Relaxed structures: Cu2ZnSnSe4

Biaxial strain was applied to Cu2ZnSnSe4 in the (001) plane. Positive strain is tensile. The atoms and the rest of the lattice relaxed, so that the only stress is the imposed one.

Cu2ZnSnSe4 (I-42m), +1.5% biaxial strain in the (001) plane, relaxed in PBE (Quantum ESPRESSO) (doubtful):
{"group": "I-42m", "cell": {"a": 5.851, "c": 11.303}, "sites": [["Cu", "4d", 0, 0.5, 0.25], ["Se", "8i", 0.241, 0.241, 0.8641], ["Sn", "2b", 0, 0, 0.5], ["Zn", "2a", 0, 0, 0]]}

Cu2ZnSnSe4 (I-42m), +3% biaxial strain in the (001) plane, relaxed in PBE (Quantum ESPRESSO) (doubtful):
{"group": "I-42m", "cell": {"a": 5.937, "c": 11.082}, "sites": [["Cu", "4d", 0, 0.5, 0.25], ["Se", "8i", 0.2415, 0.2415, 0.8634], ["Sn", "2b", 0, 0, 0.5], ["Zn", "2a", 0, 0, 0]]}

Cu2ZnSnSe4 (I-42m), +4.5% biaxial strain in the (001) plane, relaxed in PBE (Quantum ESPRESSO) (doubtful):
{"group": "I-42m", "cell": {"a": 6.024, "c": 10.865}, "sites": [["Cu", "4d", 0, 0.5, 0.25], ["Se", "8i", 0.2419, 0.2419, 0.8628], ["Sn", "2b", 0, 0, 0.5], ["Zn", "2a", 0, 0, 0]]}

Cu2ZnSnSe4 (I-42m), +4.5% biaxial strain in the (001) plane, other dimensions held, relaxed in PBE (Quantum ESPRESSO) (doubtful):
{"group": "I-42m", "cell": {"a": 6.024, "c": 11.523}, "sites": [["Cu", "4d", 0, 0.5, 0.25], ["Se", "8i", 0.2428, 0.2428, 0.8644], ["Sn", "2b", 0, 0, 0.5], ["Zn", "2a", 0, 0, 0]]}
